Relaxed structures: Ni7Al

In Ni7Al, every Ni atom was replaced by Cu, Ru, Pd or Ir. Each began in the structure of Ni7Al, and the atoms and the lattice relaxed within its symmetry.

Ni7Al (I4/mmm), spin-polarized, relaxed in HSE06 (doubtful):
{"group": "I4/mmm", "cell": {"a": 3.514, "c": 14.313}, "sites": [["Al", "2b", 0, 0, 0.5], ["Ni", "2a", 0, 0, 0], ["Ni", "4e", 0, 0, 0.249], ["Ni", "8g", 0, 0.5, 0.1261]]}

Cu7Al (I4/mmm), relaxed in PBEsol:
{"group": "I4/mmm", "cell": {"a": 3.599, "c": 14.376}, "sites": [["Al", "2b", 0, 0, 0.5], ["Cu", "2a", 0, 0, 0], ["Cu", "4e", 0, 0, 0.2486], ["Cu", "8g", 0, 0.5, 0.1267]]}

Cu7Al (I4/mmm), relaxed in HSE12:
{"group": "I4/mmm", "cell": {"a": 3.653, "c": 14.66}, "sites": [["Al", "2b", 0, 0, 0.5], ["Cu", "2a", 0, 0, 0], ["Cu", "4e", 0, 0, 0.2489], ["Cu", "8g", 0, 0.5, 0.1262]]}

Cu7Al (I4/mmm), relaxed in HSE06:
{"group": "I4/mmm", "cell": {"a": 3.654, "c": 14.636}, "sites": [["Al", "2b", 0, 0, 0.5], ["Cu", "2a", 0, 0, 0], ["Cu", "4e", 0, 0, 0.2488], ["Cu", "8g", 0, 0.5, 0.1262]]}

Ru7Al (I4/mmm), relaxed in PBEsol:
{"group": "I4/mmm", "cell": {"a": 3.75, "c": 15.353}, "sites": [["Al", "2b", 0, 0, 0.5], ["Ru", "2a", 0, 0, 0], ["Ru", "4e", 0, 0, 0.2555], ["Ru", "8g", 0, 0.5, 0.1274]]}

Ru7Al (I4/mmm), relaxed in HSE12:
{"group": "I4/mmm", "cell": {"a": 3.705, "c": 15.569}, "sites": [["Al", "2b", 0, 0, 0.5], ["Ru", "2a", 0, 0, 0], ["Ru", "4e", 0, 0, 0.259], ["Ru", "8g", 0, 0.5, 0.1284]]}

Ru7Al (I4/mmm), relaxed in HSE06:
{"group": "I4/mmm", "cell": {"a": 3.715, "c": 15.576}, "sites": [["Al", "2b", 0, 0, 0.5], ["Ru", "2a", 0, 0, 0], ["Ru", "4e", 0, 0, 0.2585], ["Ru", "8g", 0, 0.5, 0.1282]]}

Pd7Al (I4/mmm), relaxed in HSE12:
{"group": "I4/mmm", "cell": {"a": 3.832, "c": 16.004}, "sites": [["Al", "2b", 0, 0, 0.5], ["Pd", "2a", 0, 0, 0], ["Pd", "4e", 0, 0, 0.2505], ["Pd", "8g", 0, 0.5, 0.1206]]}

Pd7Al (I4/mmm), relaxed in HSE06:
{"group": "I4/mmm", "cell": {"a": 3.849, "c": 15.888}, "sites": [["Al", "2b", 0, 0, 0.5], ["Pd", "2a", 0, 0, 0], ["Pd", "4e", 0, 0, 0.2501], ["Pd", "8g", 0, 0.5, 0.1206]]}

Ir7Al (I4/mmm), relaxed in HSE12:
{"group": "I4/mmm", "cell": {"a": 3.804, "c": 15.352}, "sites": [["Al", "2b", 0, 0, 0.5], ["Ir", "2a", 0, 0, 0], ["Ir", "4e", 0, 0, 0.2497], ["Ir", "8g", 0, 0.5, 0.1268]]}

Ir7Al (I4/mmm), relaxed in HSE06:
{"group": "I4/mmm", "cell": {"a": 3.811, "c": 15.374}, "sites": [["Al", "2b", 0, 0, 0.5], ["Ir", "2a", 0, 0, 0], ["Ir", "4e", 0, 0, 0.2497], ["Ir", "8g", 0, 0.5, 0.1268]]}

Ir7Al (I4/mmm), held on the lattice of Ni7Al, relaxed in PBEsol:
{"group": "I4/mmm", "cell": {"a": 3.488, "c": 13.964}, "sites": [["Al", "2b", 0, 0, 0.5], ["Ir", "2a", 0, 0, 0], ["Ir", "4e", 0, 0, 0.2501], ["Ir", "8g", 0, 0.5, 0.1236]]}

Ir7Al (I4/mmm), held on the lattice of Ni7Al, relaxed in HSE12:
{"group": "I4/mmm", "cell": {"a": 3.518, "c": 14.347}, "sites": [["Al", "2b", 0, 0, 0.5], ["Ir", "2a", 0, 0, 0], ["Ir", "4e", 0, 0, 0.2501], ["Ir", "8g", 0, 0.5, 0.1244]]}

Ir7Al (I4/mmm), held on the lattice of Ni7Al, relaxed in HSE06:
{"group": "I4/mmm", "cell": {"a": 3.514, "c": 14.312}, "sites": [["Al", "2b", 0, 0, 0.5], ["Ir", "2a", 0, 0, 0], ["Ir", "4e", 0, 0, 0.25], ["Ir", "8g", 0, 0.5, 0.1243]]}
